Relaxed structures from a DFT study of B on S's site in CdS (P63mc)

They can include metastable forms and reference structures, such as a clean host or a free molecule. Learned potentials proposed many of the starting structures, and made any amorphous part.

A periodic cell (BCd48S47, charge -2, atomic moments summing to 0.6 μB), relaxed in r2SCAN+rVV10:
96
Lattice="0 0 13.4722 12.4308 7.1769 0 0 14.3539 0" pbc="T T T"
Cd 6.201 5.981 0.036
Cd 0.003 9.587 0.019
Cd 4.18 9.576 0.025
Cd 10.4 13.15 0.012
Cd 6.232 13.166 0.022
Cd 8.301 16.782 0.024
Cd 2.037 5.984 0.051
Cd 10.38 6.104 0.069
Cd 8.405 9.539 0.075
Cd 4.122 16.73 0.056
Cd 0.211 2.489 0.33
B 12.423 9.599 2.532
S 2.114 13.038 2.519
S 10.278 13.272 2.533
S 6.139 5.948 2.568
S 1.955 5.971 2.569
S 10.32 6.081 2.599
S 4.164 9.533 2.559
S 8.363 9.496 2.603
S 6.23 13.152 2.556
S 4.046 16.661 2.573
S 8.244 16.794 2.557
S 12.42 16.764 2.555
Cd 1.684 1.134 3.128
Cd 12.206 11.695 3.158
Cd 4.021 4.724 3.315
Cd 8.311 11.904 3.324
Cd 12.38 19.187 3.316
Cd 8.275 4.842 3.369
Cd 2.064 8.351 3.356
Cd 6.259 8.352 3.367
Cd 4.188 11.923 3.393
Cd 6.169 15.567 3.354
Cd 10.325 15.628 3.396
Cd 10.724 8.573 3.506
S 12.417 11.992 5.816
S 2.065 15.541 5.793
S 4.138 4.795 5.876
S 8.271 4.793 5.926
S 2.068 8.393 5.908
S 6.206 8.376 5.924
S 4.148 11.962 5.935
S 8.278 11.966 5.887
S 6.212 15.556 5.905
S 10.342 15.575 5.938
S 12.418 19.144 5.881
S 10.316 8.357 6.03
Cd 0.018 2.418 6.636
Cd 4.093 2.386 6.66
Cd 2.041 5.97 6.676
Cd 6.194 5.982 6.748
Cd 0 9.589 6.734
Cd 10.374 13.146 6.698
Cd 2.054 13.199 6.688
Cd 6.226 13.169 6.734
Cd 4.14 9.568 6.751
Cd 8.264 9.593 6.769
Cd 8.261 16.762 6.757
Cd 10.358 20.315 6.768
S 0.021 2.415 9.199
S 4.159 2.41 9.217
S 2.09 6 9.231
S 2.069 13.145 9.239
S 10.343 13.173 9.249
S 6.21 5.987 9.298
S 10.362 5.994 9.314
S 0.006 9.581 9.284
S 4.157 9.567 9.298
S 8.296 9.577 9.314
S 6.226 13.17 9.284
S 8.281 16.768 9.302
Cd 2.079 1.207 10.043
Cd 0.009 4.798 10.06
Cd 4.126 4.779 10.125
Cd 2.073 8.369 10.124
Cd 10.41 8.409 10.138
Cd 0.004 11.976 10.14
Cd 4.143 11.974 10.106
Cd 8.297 11.968 10.145
Cd 6.196 15.566 10.123
Cd 10.36 15.555 10.111
Cd 8.289 4.807 10.152
Cd 6.231 8.376 10.154
S 0.014 4.811 12.571
S 4.163 11.964 12.641
S 2.112 15.546 12.555
S 10.361 15.567 12.646
S 4.127 4.783 12.663
S 8.317 4.836 12.688
S 2.091 8.392 12.663
S 6.274 8.386 12.691
S 10.512 8.465 12.66
S 8.3 11.947 12.678
S 6.229 15.571 12.661
S 12.416 19.164 12.673
Cd 2.082 13.194 13.469

A periodic cell (BCd48S47, atomic moments summing to 1.7 μB), relaxed in r2SCAN+rVV10:
96
Lattice="0 0 13.4722 12.4308 7.1769 0 0 14.3539 0" pbc="T T T"
Cd 4.136 2.397 0.001
Cd 2.064 5.973 0.006
Cd 10.363 5.986 -0.001
Cd 4.143 9.569 0.001
Cd 8.296 9.571 0.012
Cd 2.068 13.166 0.011
Cd 12.429 9.567 0.173
B 0.002 2.394 2.537
S 4.102 2.387 2.543
S 2.042 5.955 2.544
S 6.218 5.985 2.536
S 10.378 6.026 2.54
S 0.003 9.577 2.534
S 4.147 9.578 2.544
S 8.332 9.568 2.546
S 10.392 13.129 2.538
S 2.063 13.203 2.547
S 6.221 13.162 2.535
S 8.292 16.747 2.54
Cd 1.935 1.283 3.313
Cd 0.003 4.628 3.31
Cd 10.505 8.458 3.313
Cd 4.141 4.787 3.359
Cd 8.307 4.803 3.357
Cd 2.068 8.361 3.363
Cd 6.238 8.382 3.364
Cd 0.002 11.973 3.359
Cd 4.135 11.982 3.366
Cd 8.298 11.966 3.36
Cd 10.37 15.53 3.357
Cd 6.196 15.561 3.358
S 2.054 1.205 5.866
S 0 4.76 5.863
S 4.144 4.783 5.9
S 8.293 4.788 5.897
S 2.072 8.367 5.903
S 6.219 8.375 5.905
S 10.379 8.382 5.865
S 4.14 11.962 5.906
S 8.287 11.964 5.901
S 10.359 15.54 5.896
S 6.205 15.554 5.897
S 12.429 19.136 5.901
Cd 4.125 2.387 6.722
Cd 2.058 5.967 6.718
Cd 6.217 5.98 6.73
Cd 10.363 5.996 6.722
Cd 4.143 9.568 6.735
Cd 8.306 9.565 6.717
Cd 10.374 13.144 6.719
Cd 2.067 13.171 6.721
Cd 6.215 13.16 6.729
Cd 8.286 16.744 6.719
Cd 12.429 16.743 6.728
Cd 0.001 2.389 6.757
S 0 2.391 9.28
S 4.13 2.385 9.267
S 2.057 5.974 9.262
S 6.213 5.981 9.271
S 10.36 5.993 9.268
S 0.001 9.571 9.268
S 4.144 9.569 9.275
S 8.299 9.562 9.262
S 2.073 13.17 9.265
S 6.217 13.156 9.27
S 10.37 13.15 9.264
S 8.287 16.745 9.26
Cd 2.063 1.199 10.129
Cd -0.001 4.774 10.127
Cd 4.136 4.783 10.092
Cd 8.289 4.785 10.095
Cd 2.07 8.368 10.1
Cd 6.221 8.376 10.102
Cd 10.366 8.378 10.127
Cd 0.002 11.967 10.097
Cd 4.141 11.964 10.103
Cd 8.292 11.957 10.095
Cd 10.359 15.547 10.094
Cd 6.213 15.552 10.095
S 4.141 4.788 12.631
S 8.29 4.787 12.637
S 2.071 8.366 12.641
S 6.222 8.379 12.643
S 0.003 11.963 12.637
S 4.135 11.964 12.644
S 8.283 11.961 12.635
S 10.358 15.545 12.635
S 6.209 15.554 12.637
S 2.043 1.213 12.671
S -0.001 4.75 12.67
S 10.385 8.39 12.671
Cd 6.214 5.982 13.469
Cd 0 9.569 13.468
Cd 6.213 13.159 13.469
Cd 10.359 13.152 13.47
Cd 8.287 16.747 13.469

A periodic cell (BCd48S47, charge +2, atomic moments summing to 0.6 μB), relaxed in r2SCAN+rVV10:
96
Lattice="0 0 13.4722 12.4308 7.1769 0 0 14.3539 0" pbc="T T T"
Cd 8.267 9.642 0.014
Cd 10.396 20.327 0.025
Cd 2.058 13.097 0.051
Cd 10.328 13.155 0.073
S 3.231 2.911 2.437
S 2.352 6.015 2.403
S 6.455 6.024 2.433
B 2.057 4.26 2.5
S 10.48 6.088 2.541
S 0.029 9.55 2.453
S 4.218 9.632 2.525
S 8.456 9.553 2.532
S 6.229 13.137 2.464
S 8.444 16.747 2.503
S 10.506 12.979 2.58
S 2.047 13.334 2.566
Cd 6.335 8.426 3.332
Cd 10.703 8.543 3.285
Cd 12.209 11.141 3.266
Cd 0.055 11.937 3.321
Cd 8.306 11.937 3.348
Cd 1.214 1.297 3.361
Cd 4.111 12.064 3.383
Cd 10.496 15.413 3.356
Cd 8.486 19.152 3.386
Cd 2.114 8.638 3.452
Cd 6.72 15.306 3.518
Cd 4.58 4.986 3.575
S 1.952 1.216 5.831
S 12.397 11.866 5.774
S 2.056 8.348 5.914
S 6.206 8.373 5.854
S 10.372 8.397 5.859
S 4.124 11.982 5.897
S 8.232 11.992 5.878
S 10.333 15.515 5.877
S 6.181 15.57 5.905
S 8.3 19.118 5.897
S 12.426 19.099 5.851
S 4.173 4.802 5.985
Cd 4.038 2.354 6.658
Cd 1.974 5.922 6.65
Cd 10.383 6.005 6.666
Cd 4.146 9.578 6.702
Cd 8.29 9.579 6.665
Cd 10.37 13.102 6.663
Cd 2.028 13.18 6.671
Cd 12.385 16.73 6.732
Cd 6.293 6.025 6.774
Cd 6.18 13.165 6.799
Cd 8.291 16.738 6.762
Cd 12.38 9.574 6.879
S 4.128 2.385 9.207
S 2.06 5.998 9.203
S 10.382 5.996 9.21
S 4.162 9.591 9.234
S 8.284 9.598 9.212
S 2.073 13.158 9.214
S 10.374 13.156 9.206
S 6.268 6.012 9.289
S 6.215 13.2 9.319
S 8.274 16.736 9.29
S 12.413 16.753 9.26
S 12.415 9.585 9.399
Cd 4.16 4.802 9.934
Cd 2.084 8.404 10.015
Cd 0.002 4.848 10.097
Cd 6.231 8.417 10.082
Cd 10.289 8.351 10.078
Cd 0.008 11.979 10.062
Cd 4.129 11.973 10.074
Cd 8.31 11.976 10.054
Cd 2.088 15.517 10.06
Cd 10.356 15.527 10.07
Cd 6.188 15.597 10.139
Cd 8.342 19.139 10.067
S 4.215 4.85 12.505
S 2.089 8.446 12.574
S 6.233 8.419 12.623
S 10.3 8.363 12.641
S 0.007 11.97 12.601
S 4.13 11.987 12.62
S 8.297 12 12.601
S 2.077 15.498 12.632
S 10.349 15.504 12.617
S 8.352 19.137 12.608
S 0.02 4.842 12.673
S 6.159 15.622 12.709
Cd 12.411 9.57 12.987
Cd 2.153 6.055 13.212
Cd 4.062 2.505 13.304
Cd 6.294 6.013 13.36
Cd 4.165 9.6 13.449
Cd 6.211 13.179 13.378
Cd 12.4 16.747 13.379
Cd 8.311 16.755 13.419

A periodic cell (BCd24S23, charge +3), relaxed in r2SCAN+rVV10:
48
Lattice="8.2872 0 -6.7361 -4.1436 7.1769 -6.7361 4.1436 7.1769 6.7361" pbc="T T T"
Cd 5.726 8.312 -10.317
Cd 1.603 8.089 -9.959
S 6.15 8.382 -7.797
S 4.084 4.738 -7.576
S 2.117 8.327 -7.554
Cd 6.144 6.012 -6.9
Cd 8.177 9.512 -6.769
Cd 4.186 9.573 -6.795
Cd 4.129 2.378 -6.683
Cd 2.015 5.906 -6.74
S -0.243 9.73 -4.351
S 6.057 6.112 -4.342
S 4.034 9.617 -4.27
S 6.186 13.099 -4.267
S 4.076 2.446 -4.156
S 1.95 5.978 -4.202
S 8.272 9.454 -4.204
S -2.182 5.935 -4.144
Cd 4.077 4.851 -3.405
Cd 8.18 11.865 -3.359
Cd 4.097 11.964 -3.356
Cd 1.953 1.29 -3.336
Cd -0.069 4.795 -3.275
Cd 2.243 8.238 -3.259
Cd 6.103 8.472 -3.341
Cd 7.999 5.197 -3.228
Cd 0.266 12.055 -3.211
Cd 10.352 8.982 -2.915
S 4.146 4.802 -0.877
S 2.075 1.102 -0.829
S 8.254 4.821 -0.828
S 1.998 8.331 -0.781
S 6.206 8.396 -0.83
S -0.045 11.929 -0.772
S 4.093 11.918 -0.845
S -0.102 4.622 -0.734
S 10.551 8.518 -0.492
Cd 4.155 2.375 -0.254
Cd 1.985 5.886 -0.246
Cd 10.337 6.043 -0.067
Cd 6.167 6.023 -0.003
Cd 4.101 9.54 -0.017
Cd 2.061 13.077 0.067
Cd 0.342 2.391 0.492
B 2.186 3.192 2.252
S 1.971 4.986 2.387
S 6.263 6.103 2.507
S 4.059 9.603 2.517

A periodic cell (BCd48S47, charge +3), relaxed in r2SCAN+rVV10:
96
Lattice="0 0 13.4722 12.4308 7.1769 0 0 14.3539 0" pbc="T T T"
Cd 0.382 2.369 0.433
B 2.205 3.248 2.216
S 3.891 2.58 2.341
S 1.978 5.043 2.383
S 6.153 13.146 2.448
S 6.295 6.113 2.475
S 4.152 9.634 2.478
S 8.285 9.635 2.495
S 1.96 13.136 2.473
S 10.22 13.219 2.455
S 12.384 16.673 2.479
S 8.213 16.798 2.461
S 10.374 20.284 2.467
Cd 1.584 1.156 3.1
Cd 8.283 4.798 3.373
Cd 6.201 8.489 3.405
Cd 4.081 12.047 3.362
Cd 8.203 11.985 3.416
Cd 10.263 15.612 3.375
Cd 12.375 19.056 3.389
Cd 4.435 4.907 3.506
Cd 9.878 8.085 3.533
Cd 2.084 8.825 3.507
Cd 6.456 15.371 3.458
Cd 12.171 12.373 3.607
S 1.976 1.184 5.633
S 4.136 4.783 5.946
S 8.283 4.788 5.889
S 2.055 8.311 5.916
S 10.333 8.349 5.928
S 6.22 8.385 5.916
S 4.095 11.933 5.87
S 8.259 11.943 5.924
S 6.163 15.542 5.897
S 10.322 15.522 5.89
S 12.383 19.09 5.899
S 12.38 11.947 5.989
Cd 4.021 2.335 6.632
Cd 2.021 13.178 6.631
Cd 0.009 2.321 6.725
Cd 6.161 13.117 6.729
Cd 8.259 16.752 6.734
Cd 2.052 5.937 6.819
Cd 6.24 5.998 6.764
Cd 4.136 9.556 6.762
Cd 8.279 9.569 6.834
Cd 10.277 13.168 6.831
Cd 12.393 16.708 6.761
Cd 10.346 20.304 6.814
S 0.032 2.368 9.227
S 2.079 13.146 9.162
S 6.221 13.124 9.245
S 4.143 16.701 9.169
S 2.061 5.949 9.335
S 6.25 5.977 9.273
S 10.387 6.038 9.336
S 0.029 9.542 9.277
S 4.162 9.537 9.28
S 10.376 13.131 9.336
S 8.313 16.748 9.251
S 8.378 9.52 9.352
Cd 4.188 4.735 9.994
Cd 0.026 11.954 10.039
Cd 4.123 11.952 10.038
Cd 2.081 15.507 10.035
Cd 6.235 15.527 10.002
Cd 2.094 8.363 10.123
Cd 6.251 8.368 10.089
Cd 8.275 11.931 10.091
Cd 12.424 11.886 10.142
Cd 10.372 15.544 10.08
Cd 8.328 19.135 10.078
Cd 10.475 8.403 10.292
S 4.234 4.766 12.558
S 6.323 8.38 12.627
S 0.027 11.931 12.582
S 4.17 11.923 12.579
S 8.313 11.924 12.626
S 2.139 15.469 12.568
S 6.326 15.512 12.561
S 10.41 15.524 12.618
S 8.357 19.161 12.617
S 2.13 8.325 12.689
S 12.429 11.795 12.706
S 10.66 8.481 12.863
Cd 2.087 5.887 13.137
Cd 4.236 16.687 13.142
Cd 6.281 5.99 13.393
Cd 10.426 6.024 13.374
Cd 4.235 9.546 13.393
Cd 8.426 9.534 13.414
Cd 0.038 9.562 13.389
Cd 2.105 13.079 13.4
Cd 6.236 13.122 13.365
Cd 10.385 13.129 13.36
Cd 8.36 16.765 13.376

A periodic cell (BCd48S47, charge +3), relaxed in r2SCAN+rVV10:
96
Lattice="0 0 13.4722 12.4308 7.1769 0 0 14.3539 0" pbc="T T T"
Cd 0.195 2.067 0.442
B 0.35 14.437 2.2
S 1.763 13.291 2.329
S 11.116 6.553 2.377
S 6.189 13.215 2.449
S 4.102 2.515 2.473
S 2.09 5.997 2.464
S 6.229 6.075 2.483
S 4.038 9.615 2.461
S 8.149 9.671 2.461
S 10.295 13.131 2.488
S 12.339 16.625 2.476
S 8.228 16.702 2.477
Cd 1.866 1.641 3.107
Cd 4.156 4.892 3.39
Cd 2.035 8.373 3.371
Cd 6.094 8.447 3.378
Cd 8.225 12.036 3.424
Cd 10.246 15.505 3.409
Cd 6.1 15.56 3.355
Cd 7.829 4.526 3.53
Cd 0.01 11.67 3.497
Cd 4.41 11.849 3.456
Cd 12.418 12.514 3.545
Cd 9.846 8.386 3.609
S 2.021 1.283 5.638
S 4.145 4.848 5.902
S 8.306 4.817 5.925
S 2.044 8.36 5.889
S 6.203 8.415 5.893
S 4.102 12.001 5.897
S 8.271 11.992 5.93
S 12.416 11.988 5.938
S 10.33 15.532 5.922
S 6.196 15.597 5.867
S 12.405 19.14 5.944
S 10.318 8.415 5.994
Cd 4.09 2.425 6.637
Cd 2.038 13.286 6.633
Cd 0.04 2.405 6.722
Cd 4.1 9.577 6.726
Cd 6.196 13.216 6.727
Cd 2.072 5.993 6.821
Cd 6.214 6.03 6.769
Cd 10.364 6.011 6.822
Cd 8.214 9.633 6.838
Cd 10.334 13.162 6.845
Cd 8.272 16.75 6.77
Cd 12.41 16.71 6.762
S 0.025 2.375 9.226
S 4.14 9.539 9.245
S 2.096 13.179 9.171
S 6.234 13.161 9.243
S 4.146 16.742 9.166
S 2.032 5.927 9.341
S 6.249 5.967 9.283
S 10.367 6.005 9.338
S 0.002 9.537 9.272
S 8.301 9.561 9.342
S 8.311 16.737 9.287
S 10.435 13.092 9.36
Cd 4.162 4.762 10.041
Cd 0.048 11.943 9.993
Cd 4.157 11.948 9.997
Cd 2.099 15.56 10.038
Cd 6.199 15.56 10.037
Cd 2.077 8.343 10.077
Cd 6.206 8.359 10.09
Cd 10.408 8.419 10.14
Cd 8.291 11.978 10.095
Cd 10.367 15.509 10.094
Cd 8.3 19.115 10.128
Cd 0.028 4.669 10.287
S 4.176 4.78 12.582
S 2.075 8.302 12.616
S 6.253 8.34 12.626
S 0.049 11.893 12.557
S 4.22 11.882 12.555
S 8.32 11.955 12.628
S 10.401 15.45 12.631
S 2.164 15.536 12.568
S 6.248 15.542 12.578
S 10.488 8.457 12.706
S 8.347 19.105 12.694
S 0.05 4.461 12.858
Cd 2.159 13.109 13.133
Cd 10.434 20.368 13.141
Cd 2.058 5.9 13.369
Cd 6.236 5.949 13.396
Cd 0.016 9.511 13.395
Cd 4.153 9.495 13.378
Cd 8.315 9.561 13.369
Cd 10.454 13.047 13.402
Cd 6.243 13.155 13.365
Cd 8.343 16.669 13.392
Cd 4.217 16.76 13.396

A periodic cell (BCd48S47, charge +3), relaxed in r2SCAN+rVV10:
96
Lattice="0 0 13.4722 12.4308 7.1769 0 0 14.3539 0" pbc="T T T"
Cd 0.259 2.641 0.534
B 1.829 3.589 2.021
S 1.985 5.407 2.297
S 3.401 2.691 2.352
S 2.008 12.974 2.423
S 10.175 13.167 2.413
S 6.268 5.999 2.497
S 4.161 9.492 2.453
S 8.255 9.594 2.465
S 6.115 13.136 2.476
S 12.357 16.683 2.457
S 8.244 16.773 2.463
S 10.357 20.272 2.476
Cd 10.289 15.544 3.344
Cd 6.225 8.38 3.391
Cd 4.115 11.864 3.353
Cd 8.169 11.925 3.396
Cd 12.147 12.167 3.421
Cd 8.291 19.112 3.408
Cd 12.35 19.056 3.407
Cd 4.303 4.924 3.511
Cd 9.873 8.084 3.527
Cd 2.04 8.784 3.488
Cd 2.296 15.101 3.536
Cd 6.589 15.308 3.525
S 2.055 8.325 5.913
S 10.33 8.334 5.921
S 6.234 8.37 5.908
S 4.104 11.922 5.871
S 8.237 11.929 5.905
S 12.382 11.93 5.856
S 2.058 15.493 5.934
S 6.165 15.541 5.933
S 10.309 15.528 5.861
S 8.295 19.127 5.923
S 12.397 19.105 5.916
S 4.141 4.779 5.966
Cd 12.398 9.536 6.703
Cd 10.286 13.154 6.737
Cd 12.377 16.703 6.735
Cd 4.099 2.388 6.806
Cd 2.026 5.935 6.755
Cd 6.247 5.994 6.774
Cd 4.153 9.538 6.754
Cd 8.282 9.561 6.839
Cd 2.044 13.068 6.798
Cd 6.159 13.112 6.755
Cd 8.268 16.739 6.777
Cd 10.354 20.298 6.847
S 0.019 2.405 9.205
S 0.002 9.564 9.248
S 10.341 13.176 9.245
S 2.059 5.989 9.27
S 6.237 5.99 9.285
S 4.178 9.563 9.269
S 2.076 13.148 9.299
S 6.215 13.167 9.27
S 4.137 16.737 9.315
S 8.282 16.773 9.291
S 10.38 6.066 9.368
S 8.379 9.535 9.361
Cd 4.159 4.807 10.043
Cd 12.397 11.953 10.036
Cd 2.034 1.191 10.094
Cd 8.315 4.813 10.104
Cd 2.085 8.398 10.053
Cd 6.253 8.379 10.095
Cd 4.157 11.954 10.079
Cd 8.281 11.955 10.069
Cd 6.232 15.544 10.105
Cd 10.358 15.562 10.069
Cd 12.423 19.122 10.077
Cd 10.488 8.44 10.313
S 1.962 1.219 12.621
S 4.166 4.834 12.598
S 8.338 4.875 12.638
S 2.108 8.44 12.606
S 6.297 8.401 12.63
S 12.367 11.95 12.556
S 4.157 11.986 12.611
S 8.264 11.972 12.602
S 10.356 15.595 12.602
S 12.418 19.154 12.608
S 6.229 15.596 12.661
S 10.658 8.566 12.884
Cd 4.085 2.391 13.128
Cd 2.01 6.019 13.089
Cd 2.071 13.175 13.328
Cd 10.335 13.195 13.318
Cd 6.242 6.018 13.418
Cd 10.41 6.106 13.39
Cd 0.006 9.597 13.376
Cd 4.221 9.597 13.37
Cd 8.401 9.576 13.37
Cd 6.222 13.183 13.389
Cd 8.315 16.832 13.375

A periodic cell (BCd24S23, charge +3), relaxed in HSE06:
48
Lattice="8.2872 0 -6.7361 -4.1436 7.1769 -6.7361 4.1436 7.1769 6.7361" pbc="T T T"
Cd 1.516 8.059 -9.852
S 4.032 4.781 -7.541
S 6.059 8.364 -7.525
S 1.873 8.385 -7.432
Cd 3.989 9.632 -6.793
Cd 1.969 5.941 -6.696
Cd 6.062 5.968 -6.683
Cd 8.123 9.577 -6.727
S -1.029 10.189 -4.357
S 4.144 9.577 -4.264
S 4.097 2.402 -4.235
S 1.954 5.946 -4.171
S -2.131 5.977 -4.204
S 6.128 5.968 -4.183
S 8.208 9.557 -4.212
S 6.267 13.152 -4.237
Cd 8.082 4.639 -3.468
Cd 4.069 4.764 -3.421
Cd 10.185 8.331 -3.358
Cd -0.102 4.746 -3.338
Cd 6.185 8.356 -3.334
Cd 4.271 11.893 -3.314
Cd 8.27 11.921 -3.31
Cd 2.479 8.145 -3.228
Cd -1.942 8.176 -3.198
Cd 0.438 12.1 -3.181
S 1.976 1.149 -0.881
S 8.155 4.786 -0.911
S 4.086 4.859 -0.913
S -0.118 4.818 -0.791
S 10.202 8.319 -0.841
S 1.937 8.442 -0.848
S 6.066 8.399 -0.819
S 4.064 11.941 -0.812
S -0.069 11.963 -0.789
Cd -0.125 2.371 -0.586
Cd 3.93 2.521 -0.159
Cd 2 6.022 -0.229
Cd 10.218 5.919 -0.045
Cd 6.149 6.012 -0.038
Cd 8.148 9.561 -0.04
Cd 2.016 13.134 0.011
Cd 4.031 9.58 0.076
S 2.536 6.013 2.334
B 1.836 4.325 2.527
S 6.453 6.015 2.475
S 4.018 9.522 2.611
Cd 6.15 8.386 3.289

A periodic cell (BCd24S23, charge +2, net moment 1 μB), relaxed in HSE06:
48
Lattice="8.2872 0 -6.7361 -4.1436 7.1769 -6.7361 4.1436 7.1769 6.7361" pbc="T T T"
Cd 5.286 8.474 -10.078
S 4.02 4.757 -7.574
S 5.997 8.342 -7.605
S 1.948 8.427 -7.495
Cd 1.984 6.017 -6.769
Cd 8.054 9.522 -6.832
Cd 6.048 5.983 -6.715
Cd -2.149 5.936 -6.601
Cd 4.024 9.593 -6.623
S 8.197 9.558 -4.28
S -1.038 10.076 -4.326
S 4.206 2.351 -4.174
S 6.273 5.846 -4.197
S 1.987 5.97 -4.206
S 6.228 13.262 -4.206
S -2.199 6.131 -4.109
S 4.202 9.61 -4.121
Cd 7.955 4.018 -3.457
Cd 4.106 4.763 -3.484
Cd 6.43 1.34 -3.374
Cd 8.223 11.935 -3.385
Cd -0.134 4.859 -3.343
Cd 6.254 8.253 -3.329
Cd 10.221 8.517 -3.32
Cd 4.253 12.02 -3.257
Cd 2.477 8.149 -3.2
Cd 0.352 12.104 -3.186
S 1.979 1.113 -0.862
S 8.229 4.702 -0.946
S 4.084 4.84 -0.933
S -0.112 4.794 -0.787
S 10.209 8.323 -0.827
S 1.957 8.43 -0.805
S 6.114 8.357 -0.804
S -0.065 11.953 -0.779
S 4.049 11.955 -0.753
Cd -0.103 2.352 -0.469
Cd 3.982 2.465 -0.229
Cd 2.007 6.003 -0.228
Cd 6.211 5.935 -0.116
Cd 10.221 5.912 0.004
Cd 8.16 9.576 0.042
Cd 4.078 9.569 0.075
S 2.305 5.996 2.398
S 6.368 5.978 2.44
B 1.939 4.248 2.505
S 4.087 9.573 2.622
Cd 6.236 8.359 3.314

A periodic cell (BCd24S23, charge +1), relaxed in HSE06:
48
Lattice="8.2872 0 -6.7361 -4.1436 7.1769 -6.7361 4.1436 7.1769 6.7361" pbc="T T T"
Cd 5.363 8.459 -10.302
S 5.998 8.35 -7.751
S 1.94 8.392 -7.663
S 4.024 4.721 -7.596
Cd 1.986 6.001 -6.82
Cd 6.088 5.98 -6.832
Cd 4.001 9.549 -6.752
Cd 8.042 9.503 -6.836
Cd -2.104 5.947 -6.603
Cd 8.119 2.21 -6.179
S -1.152 10.261 -4.392
S 6.107 5.981 -4.274
S 8.248 9.498 -4.278
S 4.191 2.295 -4.16
S 1.942 5.92 -4.241
S 4.138 9.594 -4.222
S 6.251 13.147 -4.243
S -2.1 6.039 -4.091
Cd 6.519 1.289 -3.591
Cd 4.07 4.713 -3.514
Cd 8.093 4.666 -3.496
Cd 6.211 8.344 -3.352
Cd 8.276 11.895 -3.417
Cd 2.039 1.18 -3.294
Cd 10.295 8.452 -3.256
Cd 4.264 11.978 -3.301
Cd -0.099 4.73 -3.206
Cd 2.488 8.083 -3.238
Cd 0.396 12.025 -3.15
S 4.055 4.83 -0.971
S 8.132 4.738 -0.907
S 1.935 8.383 -0.857
S 10.267 8.348 -0.753
S 6.086 8.357 -0.831
S 4.049 11.922 -0.8
S 1.861 1.155 -0.736
S -0.059 11.941 -0.743
S -0.118 4.604 -0.647
Cd 3.958 2.43 -0.3
Cd 1.936 5.947 -0.2
Cd 10.184 5.915 -0.04
Cd 6.115 5.957 -0.033
Cd 8.158 9.525 0.042
Cd 4.037 9.545 0.064
S 2.657 6.192 2.312
B 1.892 4.532 2.514
S 6.394 5.995 2.499
S 4.11 9.55 2.584

A periodic cell (BCd24S23, net moment 3 μB), relaxed in HSE06:
48
Lattice="8.2872 0 -6.7361 -4.1436 7.1769 -6.7361 4.1436 7.1769 6.7361" pbc="T T T"
Cd 6.1 8.45 -10.161
S 4.131 4.769 -7.58
S 2.085 8.376 -7.603
S 6.194 8.374 -7.605
Cd 2.069 5.983 -6.756
Cd 6.203 5.977 -6.765
Cd 8.271 9.56 -6.758
Cd -2.076 5.976 -6.727
Cd 4.141 9.562 -6.709
Cd 8.283 2.384 -6.586
S 4.178 2.385 -4.187
B 8.289 2.39 -4.203
S -2.077 6.011 -4.187
S 2.064 5.983 -4.211
S 6.242 5.957 -4.221
S -0.031 9.571 -4.217
S 4.146 9.573 -4.179
S 8.294 9.563 -4.213
S 6.229 13.194 -4.217
Cd 2.083 1.204 -3.353
Cd 6.347 1.267 -3.426
Cd 8.293 4.647 -3.429
Cd -0.006 4.781 -3.36
Cd 4.148 4.794 -3.39
Cd 2.048 8.377 -3.377
Cd 6.231 8.352 -3.374
Cd 4.161 11.984 -3.371
Cd 8.284 11.961 -3.389
S 8.285 4.758 -0.871
S 2.048 1.202 -0.808
S -0.007 4.75 -0.812
S 4.136 4.783 -0.847
S 2.062 8.363 -0.838
S 6.218 8.361 -0.836
S 10.377 8.38 -0.813
S 0 11.957 -0.843
S 4.136 11.957 -0.832
Cd 4.15 2.384 -0.027
Cd 2.061 5.97 -0.001
Cd 6.218 5.961 -0.02
Cd 10.347 5.97 -0.027
Cd 4.142 9.556 -0.014
Cd 8.287 9.557 0.01
S 2.056 5.961 2.541
S 6.226 5.99 2.525
S 4.151 9.565 2.529
Cd 4.154 4.788 3.35
Cd 2.078 8.367 3.375

A periodic cell (BCd24S23, charge -1, net moment 2 μB), relaxed in HSE06:
48
Lattice="8.2872 0 -6.7361 -4.1436 7.1769 -6.7361 4.1436 7.1769 6.7361" pbc="T T T"
S 6.203 8.353 -7.718
S 4.148 4.776 -7.592
S 2.1 8.376 -7.549
Cd 2.081 5.977 -6.754
Cd 6.238 5.993 -6.777
Cd 8.236 9.534 -6.792
Cd 4.198 2.384 -6.743
Cd 0.023 9.564 -6.746
Cd 4.197 9.563 -6.747
Cd 8.426 2.256 -6.47
S 4.138 2.421 -4.207
B 8.304 2.438 -4.187
S -2.032 5.934 -4.216
S 2.042 5.986 -4.207
S 6.188 6.037 -4.227
S 0.007 9.568 -4.21
S 4.156 9.604 -4.194
S 8.296 9.586 -4.232
S 6.236 13.308 -4.166
Cd -2.251 8.432 -3.67
Cd 6.374 1.478 -3.366
Cd 4.137 4.822 -3.396
Cd 10.347 8.327 -3.368
Cd 2.075 8.386 -3.376
Cd 6.232 8.401 -3.362
Cd 4.185 12.024 -3.407
Cd 8.273 11.997 -3.409
Cd 8.088 4.521 -3.35
Cd 0.009 4.738 -3.313
S 2.139 1.141 -0.881
S 4.165 11.932 -0.86
S -0.004 4.673 -0.783
S 4.119 4.791 -0.842
S 8.289 4.805 -0.784
S 2.063 8.339 -0.828
S 6.24 8.37 -0.821
S 10.436 8.402 -0.825
S -0.017 11.955 -0.829
Cd 2.021 5.94 0.048
Cd 6.198 5.965 0.005
Cd 10.356 6.02 0.025
Cd 4.142 9.546 -0.014
Cd 2.088 13.112 -0.015
S 6.182 5.96 2.544
S 4.137 9.537 2.522
S 1.945 5.922 2.584
Cd 6.231 8.364 3.336
Cd 4.067 4.783 3.354
